Crystal record: Pt3NiSi4 (Pmc21)

The starting structure is that of PtSi (Pnma), with 1/4 of the Pt replaced by Ni in one ordered arrangement.

Method
Structure relaxed by PBE in the program VASP. Relaxed separately: the machine-learned potential SevenNet-l3i5.

Computing times, on virtual CPUs of a shared server
Method | k-points | One run
PBE (VASP) | 9×3×6 | 3.1 min on 2 CPUs
r2SCAN+rVV10 (VASP) | 9×3×6 | 8.8 min on 6 CPUs
SevenNet-l3i5 | n/a | under 1 s on 1 CPU
One run is the wall time to compute the 16-atom cell from scratch, at fixed geometry with those k-points, plus any analysis of its bands, orbitals and charges, which differs between methods.

The density of states is a broadened average over interpolated bands, and can be 20% or more from the value at the Fermi level itself. The properties listed below are for a state with no moment on Ni.

Structure
The crystal is orthorhombic (Pmc21). Its primitive cell in extended XYZ format, in Å:
16
Lattice="3.5574 0 0 0 11.8887 0 0 0 5.5265" pbc="T T T"
Si 1.779 7.985 1.837
Si 0 1.027 3.792
Si 1.779 9.856 4.455
Si 0 10.862 1.028
Si 1.779 2.033 1.692
Si 0 7.02 3.698
Si 1.779 3.904 4.6
Si 0 4.868 0.935
Ni 0 9.235 2.764
Ni 0 2.653 0
Pt 1.779 11.503 2.746
Pt 1.779 0.385 5.509
Pt 0 8.623 0.008
Pt 1.779 5.586 2.807
Pt 0 3.266 2.771
Pt 1.779 6.303 0.044

Properties
Method | Formation energy (eV/atom) | Volume per atom (Å³) | Density of states within 0.4 eV of E_F (states/eV per atom)
PBE | −0.626 | 14.61 | 0.28
SevenNet-l3i5 | −0.640 | 14.59 | n/a

It has no band gap in PBE.

Stability
At 0 K, SevenNet-l3i5 finds a vibration that is very soft or unstable.